Relaxed structures: SiC

Films of SiC with (010) faces were cut to different thicknesses. Each has the bulk's composition, and bare surfaces. The in-plane lattice was held at the bulk's, and all atoms relaxed.

SiC (Cm), relaxed in PBEsol (Quantum ESPRESSO):
{"group": "Cm", "cell": {"a": 10.809, "b": 2.903, "c": 5.597, "beta": 100.69}, "sites": [["C", "2a", 0.0446, 0, 0.7174], ["C", "2a", 0.0735, 0.5, 0.1301], ["C", "2a", 0.1015, 0.5, 0.8606], ["C", "2a", 0.4009, 0.5, 0.6661], ["Si", "2a", 0.113, 0, 0.3574], ["Si", "2a", 0.283, 0.5, 0.8827], ["Si", "2a", 0.3317, 0, 0.4916], ["Si", "2a", 0.4019, 0, 0.1442]]}

The (010) surface of SiC (Cm), 4.3 Å film, relaxed in PBEsol (Quantum ESPRESSO):
24
Lattice="5.5973 0.0037 0 -2.0101 10.6181 0 0 0 15.9" pbc="T T F"
Si 5.291 1.088 6.056
Si -0.947 7.565 6.05
Si 2.109 1.667 6.266
Si 2.245 4.01 6.708
C 0.342 6.45 6.743
C 0.594 5.025 7.149
C -0.88 9.208 7.127
C 3.472 10.128 7.14
C 2.186 0.869 7.95
Si 0.125 2.414 7.95
C -0.466 4.184 7.95
C 3.65 4.604 7.95
Si 3.716 6.468 7.95
Si 1.553 7.213 7.95
Si 1.954 9.383 7.95
C 0.17 10.004 7.95
C 0.594 5.025 8.751
C -0.88 9.208 8.773
C 3.472 10.128 8.76
Si 2.245 4.01 9.192
C 0.342 6.45 9.157
Si 2.109 1.667 9.634
Si 5.291 1.088 9.844
Si -0.947 7.565 9.85

The (010) surface of SiC (Cm), 5.8 Å film, relaxed in PBEsol (Quantum ESPRESSO):
32
Lattice="5.5973 0.0037 0 -2.0101 10.6181 0 0 0 17.35" pbc="T T F"
Si -0.073 0.664 5.409
Si -0.935 8.043 5.992
Si 1.694 1.951 6.128
C -1.659 9.878 6.715
C -0.269 9.528 6.964
Si 4.654 2.062 7.135
C 0.893 10.269 7.131
C 2.935 1.129 7.27
Si 1.788 3.884 7.323
C 4.596 3.999 7.312
C 0.2 4.772 7.374
C 3.404 4.733 7.743
Si 2.426 9.344 7.661
C 0.087 6.117 7.763
Si 3.935 6.572 7.97
Si 1.218 7.338 8.524
Si 2.223 2.029 8.826
Si 4.941 1.263 9.38
C 1.092 0.808 9.587
C 2.399 10.042 9.607
Si 3.431 4.035 9.689
Si 0.783 9.193 10.027
C 3.591 9.308 10.038
C -0.805 10.081 9.976
C 1.93 6.438 10.08
C 1.898 4.96 10.219
Si 3.649 7.371 10.215
C 0.736 4.219 10.386
C -0.654 4.569 10.635
Si 0.689 7.26 11.222
Si 0.071 2.734 11.358
Si -1.078 5.973 11.941

The (010) surface of SiC (Cm), 7.2 Å film, relaxed in PBEsol (Quantum ESPRESSO):
40
Lattice="5.5973 0.0037 0 -2.0101 10.6181 0 0 0 18.8" pbc="T T F"
Si -0.823 7.802 5.796
Si 2.477 1.591 6.174
Si 4.922 1.113 6.364
C 0.138 6.341 6.628
C 3.278 9.96 6.642
Si 2.283 3.901 6.853
C -1.044 9.319 6.921
C 0.584 5.051 6.959
Si 3.751 6.498 7.557
Si 1.489 7.056 7.806
C 1.963 0.894 7.895
Si 0.519 2.473 7.857
C 3.782 4.632 7.898
Si 1.918 9.379 7.858
C -0.186 9.997 8.013
C -0.261 4.33 8.055
Si 4.928 1.113 9.4
Si 2.717 1.71 9.4
Si 2.585 4.076 9.4
C 0.432 4.885 9.4
C 0.709 6.422 9.4
Si -0.929 7.514 9.4
C -0.875 9.462 9.4
C 3.085 9.85 9.4
C -0.261 4.33 10.745
C -0.186 9.997 10.787
C 1.963 0.894 10.905
Si 0.519 2.473 10.943
C 3.782 4.632 10.902
Si 1.918 9.379 10.942
Si 1.489 7.056 10.994
Si 3.751 6.498 11.243
C 0.584 5.051 11.841
Si 2.283 3.901 11.947
C -1.044 9.319 11.879
C 0.138 6.341 12.172
C 3.278 9.96 12.158
Si 4.922 1.113 12.436
Si 2.477 1.591 12.626
Si -0.823 7.802 13.004
